CdZn2STeSe (C2)

This crystal was modelled from BeZn2SSe2 (Imm2; itself made from ZnSe by substitution) by replacing 50% of the Se by Te in an ordered pattern, then replacing Be by Cd.

The geometry is from r2SCAN (our DFT code, 500 eV cutoff) under symmetry constraints. Single-point runs followed with the hybrid HSE06 (our DFT code). Values from PBEsol (our DFT code) follow a separate relaxation.

Computing times, on virtual CPUs of a shared AMD EPYC server
Method | k-points | One run
r2SCAN (our DFT code) | 5×5×5 | 3.3 min on 1 CPU
PBEsol (our DFT code) | 5×5×5 | 2 min on 1 CPU
HLE17 (VASP) | 5×5×5 | not given
GLLB-SC (GPAW) | 5×5×5 | not given
HSE06 (our DFT code) | 3×3×3 | 70 s on 2 CPUs
RS-DDH (VASP) | 3×3×3 | not given
One run is the wall time to compute the 12-atom cell from scratch, at fixed geometry with those k-points, plus any analysis of its bands, orbitals and charges, which differs between methods. One run of RS-DDH (VASP) leaves out the run for its permittivity.

Spin-orbit coupling is left out of the properties listed below, though the crystal holds Te. The formation energy's elemental references include the S8 molecule.

Monoclinic, C2 (No. 5), with a = 5.863 Å, b = 17.719 Å, c = 5.866 Å, β = 90.7°
Cd 4c (0.242, 0.9268, 0.234)
S 2b (0, 0.0082, 1/2), 2a (0, 0.5121, 0)
Zn 4c (0.272, 0.2453, 0.250), 4c (0.257, 0.0791, 0.735)
Se 2b (0, 0.6614, 1/2), 2a (0, 0.8263, 0)
Te 2a (0, 0.1612, 0), 2b (0, 0.3284, 1/2)

Cd has 2 S at 2.55 to 2.57, 1 Se at 2.65 and 1 Te at 2.78 Å.

At 0 K, r2SCAN finds no imaginary vibration at the zone centre.

Property | Method and value
Band gap (eV) | r2SCAN gives 1.35, HSE06 gives 1.84, PBEsol gives 0.82
Formation energy (eV/atom) | r2SCAN gives −0.731, PBEsol gives −0.559
Volume per atom (Å³) | r2SCAN gives 25.39, PBEsol gives 24.81
Mean static permittivity | r2SCAN gives 10.1
Bulk modulus (GPa) | PBEsol gives 58
Harmonic-mean electron mass (m_e) | r2SCAN gives 0.128, PBEsol gives 0.090

In r2SCAN the gap is direct; the valence edge is mainly Te p and Se p.